Relaxed structures: Ca2Cu4ZnGe3

One point defect at a time was put into Ca2Cu4ZnGe3: Zn-on-Ca antisite; Cu vacancy (site 2 of 3); Zn-on-Cu antisite (site 2 of 3). The perfect cell has 30 atoms. Its lattice was held, and the atoms relaxed.

Ca2Cu4ZnGe3 (P-4m2), relaxed in PBEsol:
{"group": "P-4m2", "cell": {"a": 4.096, "c": 9.993}, "sites": [["Ca", "2g", 0, 0.5, 0.245], ["Cu", "1a", 0, 0, 0], ["Cu", "1b", 0.5, 0.5, 0], ["Cu", "2g", 0, 0.5, 0.6322], ["Ge", "1d", 0, 0, 0.5], ["Ge", "2g", 0, 0.5, 0.8688], ["Zn", "1c", 0.5, 0.5, 0.5]]}

A neutral Zn-on-Ca antisite in Ca2Cu4ZnGe3 (P-4m2), 30-atom cell, relaxed in PBEsol:
30
Lattice="-4.0957 4.0957 0 -4.0957 -8.1914 0 0 0 9.993" pbc="T T T"
Cu -6.17 -6.091 0.042
Cu -8.134 -4.134 0.035
Cu -4.209 -4.085 0.011
Cu -6.123 -2.161 0.006
Cu -1.99 -1.93 0.013
Cu -3.985 0.043 0.031
Ge -2.049 -4.086 1.198
Ge -1.972 0.066 1.435
Ge -6.159 -4.114 1.491
Zn -4.049 -6.12 1.555
Ca -4.095 -2.044 2.435
Ca -4.114 2.034 2.53
Cu -2.126 -4.146 3.545
Cu -6.156 -4.052 3.813
Cu -2.105 -0.076 3.791
Zn -6.098 -6.162 5.006
Ge -4.066 -4.093 5.019
Zn -2.093 -2.18 5.012
Zn -6.151 -1.971 5.039
Ge -4.201 -0.045 5.002
Ge -0.029 0.015 5.024
Cu -4.081 -6.134 6.335
Cu -4.114 2.022 6.281
Cu -4.099 -2.053 6.378
Ca -6.141 -4.095 7.515
Ca -2.047 -0.008 7.523
Ca -6.141 -0.002 7.65
Ge -4.109 -6.159 8.668
Ge -4.062 -2.022 8.737
Ge -4.076 2.049 8.651

A neutral Cu vacancy (site 2 of 3) in Ca2Cu4ZnGe3 (P-4m2), 30-atom cell, relaxed in PBEsol:
{"group": "C222", "cell": {"a": 5.792, "b": 17.376, "c": 9.993}, "sites": [["Ca", "4k", 0.25, 0.25, 0.252], ["Ca", "8l", 0.2483, 0.083, 0.7623], ["Cu", "2a", 0, 0, 0], ["Cu", "4g", 0, 0.1717, 0], ["Cu", "4g", 0, 0.3276, 0], ["Cu", "4k", 0.25, 0.25, 0.6202], ["Cu", "8l", 0.2462, 0.4199, 0.3563], ["Ge", "2d", 0, 0, 0.5], ["Ge", "4h", 0, 0.3392, 0.5], ["Ge", "4k", 0.25, 0.25, 0.8591], ["Ge", "8l", 0.2407, 0.4174, 0.1171], ["Zn", "2c", 0, 0.5, 0.5], ["Zn", "4h", 0, 0.1589, 0.5]]}

A neutral Zn-on-Cu antisite (site 2 of 3) in Ca2Cu4ZnGe3 (P-4m2), 30-atom cell, relaxed in PBEsol:
{"group": "C222", "cell": {"a": 5.792, "b": 17.376, "c": 9.993}, "sites": [["Ca", "4k", 0.25, 0.25, 0.2438], ["Ca", "8l", 0.249, 0.4166, 0.7518], ["Cu", "2a", 0, 0, 0], ["Cu", "4g", 0, 0.1662, 0], ["Cu", "4g", 0, 0.3344, 0], ["Cu", "4k", 0.25, 0.25, 0.6348], ["Cu", "8l", 0.2493, 0.0841, 0.3712], ["Ge", "2d", 0, 0, 0.5], ["Ge", "4h", 0, 0.3319, 0.5], ["Ge", "4k", 0.25, 0.25, 0.8706], ["Ge", "8l", 0.2433, 0.0851, 0.1365], ["Zn", "2b", 0, 0.5, 0], ["Zn", "2c", 0, 0.5, 0.5], ["Zn", "4h", 0, 0.1686, 0.5]]}
